Relaxed structures: BaPdTe

One point defect at a time was put into BaPdTe: Te vacancy (site 2 of 2); Ba vacancy (site 2 of 2). The perfect cell has 36 atoms. Its lattice was held, and the atoms relaxed.

BaPdTe (P-6m2), relaxed in r2SCAN:
{"group": "P-6m2", "cell": {"a": 4.723, "c": 13.717}, "sites": [["Ba", "1a", 0, 0, 0], ["Ba", "2g", 0, 0, 0.3336], ["Pd", "1d", "1/3", "2/3", 0.5], ["Pd", "2i", "2/3", "1/3", 0.1647], ["Te", "1f", "2/3", "1/3", 0.5], ["Te", "2h", "1/3", "2/3", 0.1683]]}

BaPdTe (P-6m2), relaxed in PBEsol:
{"group": "P-6m2", "cell": {"a": 4.653, "c": 13.51}, "sites": [["Ba", "1a", 0, 0, 0], ["Ba", "2g", 0, 0, 0.3336], ["Pd", "1d", "1/3", "2/3", 0.5], ["Pd", "2i", "2/3", "1/3", 0.1651], ["Te", "1f", "2/3", "1/3", 0.5], ["Te", "2h", "1/3", "2/3", 0.168]]}

A neutral Te vacancy (site 2 of 2) in BaPdTe (P-6m2), 36-atom cell, relaxed in r2SCAN:
{"group": "P3m1", "cell": {"a": 9.446, "c": 13.717}, "sites": [["Ba", "1b", "1/3", "2/3", 0.0006], ["Ba", "1b", "1/3", "2/3", 0.3338], ["Ba", "1b", "1/3", "2/3", 0.6671], ["Ba", "3d", 0.3264, 0.1632, 0.3316], ["Ba", "3d", 0.3285, 0.1642, 0.0018], ["Ba", "3d", 0.336, 0.168, 0.6662], ["Pd", "1a", 0, 0, 0.4979], ["Pd", "1c", "2/3", "1/3", 0.1647], ["Pd", "1c", "2/3", "1/3", 0.8382], ["Pd", "3d", 0.1665, 0.333, 0.8357], ["Pd", "3d", 0.1773, 0.3547, 0.1649], ["Pd", "3d", 0.5001, 0.0003, 0.4984], ["Te", "1a", 0, 0, 0.8319], ["Te", "1c", "2/3", "1/3", 0.4949], ["Te", "3d", 0.1667, 0.3335, 0.5008], ["Te", "3d", 0.5002, 0.0005, 0.8329], ["Te", "3d", 0.5029, 0.0058, 0.1688]]}

A neutral Te vacancy (site 2 of 2) in BaPdTe (P-6m2), 36-atom cell, relaxed in PBEsol:
{"group": "P3m1", "cell": {"a": 9.306, "c": 13.51}, "sites": [["Ba", "1b", "1/3", "2/3", 0.001], ["Ba", "1b", "1/3", "2/3", 0.3336], ["Ba", "1b", "1/3", "2/3", 0.6672], ["Ba", "3d", 0.3253, 0.1626, 0.3313], ["Ba", "3d", 0.3276, 0.1638, 0.002], ["Ba", "3d", 0.3368, 0.1684, 0.6661], ["Pd", "1a", 0, 0, 0.4985], ["Pd", "1c", "2/3", "1/3", 0.1649], ["Pd", "1c", "2/3", "1/3", 0.8389], ["Pd", "3d", 0.1665, 0.3329, 0.8356], ["Pd", "3d", 0.1765, 0.3531, 0.1653], ["Pd", "3d", 0.5001, 0.0003, 0.4978], ["Te", "1a", 0, 0, 0.8304], ["Te", "1c", "2/3", "1/3", 0.4932], ["Te", "3d", 0.1668, 0.3336, 0.5012], ["Te", "3d", 0.5002, 0.0004, 0.8334], ["Te", "3d", 0.503, 0.006, 0.1687]]}

A neutral Ba vacancy (site 2 of 2) in BaPdTe (P-6m2), 36-atom cell, relaxed in r2SCAN:
{"group": "P3m1", "cell": {"a": 9.446, "c": 13.717}, "sites": [["Ba", "1a", 0, 0, 0.0035], ["Ba", "1a", 0, 0, 0.6627], ["Ba", "3d", 0.0013, 0.5006, 0.001], ["Ba", "3d", 0.5, 0, 0.3337], ["Ba", "3d", 0.5005, 0.001, 0.6654], ["Pd", "1b", "1/3", "2/3", 0.1627], ["Pd", "1b", "1/3", "2/3", 0.834], ["Pd", "1c", "2/3", "1/3", 0.5026], ["Pd", "3d", 0.1687, 0.3374, 0.5011], ["Pd", "3d", 0.3334, 0.1667, 0.8347], ["Pd", "3d", 0.337, 0.1685, 0.1638], ["Te", "1b", "1/3", "2/3", 0.501], ["Te", "1c", "2/3", "1/3", 0.1673], ["Te", "1c", "2/3", "1/3", 0.8328], ["Te", "3d", 0.1654, 0.3307, 0.1694], ["Te", "3d", 0.1663, 0.3326, 0.8318], ["Te", "3d", 0.3308, 0.1654, 0.4989]]}

A neutral Ba vacancy (site 2 of 2) in BaPdTe (P-6m2), 36-atom cell, relaxed in PBEsol:
{"group": "P3m1", "cell": {"a": 9.306, "c": 13.51}, "sites": [["Ba", "1a", 0, 0, 0.0031], ["Ba", "1a", 0, 0, 0.6631], ["Ba", "3d", 0.0014, 0.5007, 0.0012], ["Ba", "3d", 0.5, 0, 0.3337], ["Ba", "3d", 0.5006, 0.0012, 0.6653], ["Pd", "1b", "1/3", "2/3", 0.1632], ["Pd", "1b", "1/3", "2/3", 0.8335], ["Pd", "1c", "2/3", "1/3", 0.5024], ["Pd", "3d", 0.1683, 0.3366, 0.5011], ["Pd", "3d", 0.3333, 0.1667, 0.8343], ["Pd", "3d", 0.3363, 0.1682, 0.1641], ["Te", "1b", "1/3", "2/3", 0.501], ["Te", "1c", "2/3", "1/3", 0.1672], ["Te", "1c", "2/3", "1/3", 0.8332], ["Te", "3d", 0.1651, 0.3302, 0.1698], ["Te", "3d", 0.1664, 0.3328, 0.832], ["Te", "3d", 0.3303, 0.1651, 0.4983]]}
